Crystal record: HfV2C3 (P-3m1)

This crystal was built from HfNb2C3 (P-3m1) by replacing Nb by V.

How was it computed?
Our DFT code relaxed the cell in r2SCAN, with our DFT code's soft PAW datasets, plane waves to 500 eV, Gaussian smearing of 0.1 eV. A copy was also relaxed with PBEsol (our DFT code).

Computing times, on virtual CPUs of a shared AMD EPYC server
Method | k-points | One run
r2SCAN (our DFT code) | 12×12×5 | 28 s on 1 CPU
PBEsol (our DFT code) | 12×12×5 | 22 s on 1 CPU
LAK (VASP) | 12×12×5 | not given
HSE06 (our DFT code) | 10×10×4 | 45 s on 2 CPUs
HISS+SOC (our DFT code) | 10×10×4 | 1.9 min on 8 CPUs
One run is the wall time to compute the 6-atom cell from scratch, at fixed geometry with those k-points, plus any analysis of its bands, orbitals and charges, which differs between methods.

The formation energy's elemental references include diamond-cubic C. The plasma energy is the unscreened one, from the bands' slopes on the Fermi surface, which was sampled on a fine grid of its own, and not on the k-mesh. It is not the plasmon's energy, which is shifted by transitions between bands. Among metals that have been measured, Drude fits to optical data mostly come within 10% of such values for simple and noble metals. They are up to about 40% lower for transition metals and their compounds, and lower still for strongly correlated ones. The mean over directions is a root mean square. Spin-orbit coupling can matter with Hf: in tests on metals with 5d elements, it lowered the plasma energy by 5% typically and 17% at most. The resistivity is only the part that phonons cause in a perfect, ordered crystal, by the Boltzmann equation with harmonic phonons and no thermal expansion. In tests, half of 74 compounds measured 1.1 to 2 times r2SCAN's value, or 1.2 to 2.1 times PBEsol's, in part from their defects. A quarter measured more, carbides often several times as much, and a few about a third less than was computed. Spin-orbit coupling is left out, and can matter with Hf: in tests with Ta, W, Re, Ir and Pt, leaving it out put the resistivity 4 to 36% low. The mean over directions is the inverse of the mean conductivity, and is near a polycrystal's value.

Where are the atoms?
The crystal is trigonal (P-3m1). Its primitive cell in JSON:
{"lattice_angstrom": [[3.0675, 0.0, 0.0], [-1.5338, 2.6565, 0.0], [0.0, 0.0, 7.4084]], "species": ["C", "C", "C", "V", "V", "Hf"], "fractional": [[0.0, 0.0, 0.5], [0.3333, 0.6667, 0.8139], [0.6667, 0.3333, 0.1861], [0.3333, 0.6667, 0.3484], [0.6667, 0.3333, 0.6516], [0.0, 0.0, 0.0]]}

What is known of its stability?
At 0 K, r2SCAN finds no imaginary vibration in a supercell of 300 atoms.

What does the calculation predict?
Property | Method and value
Formation energy (eV/atom) | r2SCAN gives −0.690, PBEsol gives −0.611
Volume per atom (Å³) | r2SCAN gives 10.06, PBEsol gives 9.86
Resistivity from phonons at 300 K (mean over directions), in μΩ cm | r2SCAN gives 84.3, PBEsol gives 62.8
Drude plasma energy (mean over directions), in eV | r2SCAN gives 3.82, PBEsol gives 3.83

It has no band gap in r2SCAN, and the states at the Fermi level are mainly V d. It has none in HSE06 or HISS+SOC either.